Monoclinic Ba2Ca2Au4AsP3 from first principles

This crystal was built from BaCaAu2As2 (P-3m1) by replacing 75% of the As by P in an ordered pattern.

Method
The geometry is from r2SCAN (500 eV cutoff) under symmetry constraints. Values from PBEsol and the machine-learned potential PET-OMAD-S follow a separate relaxation.

Computing times, on virtual CPUs of a shared AMD EPYC server
Method | k-points | One run
r2SCAN | 8×8×8 | 5.7 min on 2 CPUs
PBEsol | 8×8×8 | 3.7 min on 2 CPUs
HSE06 | 8×8×8 | 2.5 min on 16 CPUs
PET-OMAD-S | n/a | under 1 s on 1 CPU
One run is the wall time to compute the 12-atom cell from scratch, at fixed geometry with those k-points, plus any analysis of its bands, orbitals and charges, which differs between methods.

The formation energy's elemental references include orthorhombic P.

Structure
The crystal is monoclinic (Cm). Its primitive cell in extended XYZ format, in Å:
12
Lattice="-2.1897 3.7927 0 -6.5769 -3.7972 -0.0007 2.1943 3.7953 8.4976" pbc="T T T"
Ca -2.191 3.792 4.279
Ca -4.376 0.002 4.251
P 0.002 2.529 6.221
P -4.38 2.528 6.22
P -2.209 1.253 2.274
As -6.563 1.268 2.28
Ba -4.389 -0.005 8.47
Ba -2.181 3.798 8.486
Au -6.663 -1.318 2.379
Au -4.299 2.575 2.376
Au 0.005 5.06 6.113
Au -2.19 1.264 6.129

Stability
At 0 K, r2SCAN finds no imaginary vibration at the zone centre.

Properties
Property | Method and value
Formation energy (eV/atom) | r2SCAN gives −1.032, PBEsol gives −0.932, PET-OMAD-S gives −0.911
Volume per atom (Å³) | r2SCAN gives 23.55, PBEsol gives 22.77, PET-OMAD-S gives 22.86
Bulk modulus (GPa) | PBEsol gives 70, PET-OMAD-S gives 67
Shear modulus (GPa) | PBEsol gives 38, PET-OMAD-S gives 38
Debye temperature from elasticity (K) | PBEsol gives 255, PET-OMAD-S gives 255

It has no band gap in r2SCAN. It has none in HSE06 either.